Computed properties of Na3CrI6 (P-31c)

This crystal was built from Na3CrCl6 (P-31c) by replacing Cl by I.

We optimised the atoms and lattice with plane-wave r2SCAN in our DFT code, keeping the symmetry. We then ran the hybrid PBE0 (VASP) on the result. For comparison we relaxed it with PBEsol (our DFT code) and the machine-learned potential PET-OMat-S.

Computing times, on virtual CPUs of a shared Intel Xeon (Granite Rapids) server
Method | k-points | One run
r2SCAN (our DFT code) | 3×3×2 | 82 s on 12 CPUs
PBEsol (our DFT code) | 3×3×2 | 1.7 min on 4 CPUs
r2SCAN+rVV10 (our DFT code) | 3×3×2 | 3.1 min on 4 CPUs
PBE0 (VASP) | 2×2×1 | not given
PET-OMat-S | n/a | under 1 s on 1 CPU
One run is the wall time to compute the 20-atom cell from scratch, at fixed geometry with those k-points, plus any analysis of its bands, orbitals and charges, which differs between methods.

Spin-orbit coupling is left out of the properties listed below, though the crystal holds I. The formation energy's elemental references include the I2 molecule. Bulk Na3CrI6 was computed with parallel spins. At its relaxed geometry under PBEsol, one antiparallel start ends within 15 meV per magnetic atom, so the true order is left open.

{"space_group": "P-31c (No. 163)", "abc_angstrom": [7.816, 7.816, 13.865], "angles": [90, 90, 120], "sites": [["Na", "2a", 0, 0, 0.25], ["Na", "4f", 0.6667, 0.3333, 0.0359], ["I", "12i", 0.0515, 0.372, 0.1329], ["Cr", "2c", 0.3333, 0.6667, 0.25]]}

Na has 6 I at 3.17 to 3.25 Å; Cr has 6 I at 2.78 Å.

Property | r2SCAN | PBE0 | PBEsol | PET-OMat-S
Band gap (eV) | 1.61 | 2.87 | 1.46 | n/a
Formation energy (eV/atom) | −1.253 | n/a | −1.055 | −1.024
Spin moment per atom (μB) | 0.30 | 0.30 | 0.30 | n/a
Volume per atom (Å³) | 36.67 | n/a | 35.43 | 37.89
Bulk modulus (GPa) | n/a | n/a | 14 | 12
Harmonic-mean electron mass (m_e) | 6.172 | n/a | 5.291 | n/a
Harmonic-mean hole mass (m_e) | 0.85 | n/a | n/a | n/a
Shear modulus (GPa) | n/a | n/a | 5 | 5

In r2SCAN the conduction edge is mainly Cr d and I p.

At 0 K, r2SCAN finds no imaginary vibration at the zone centre.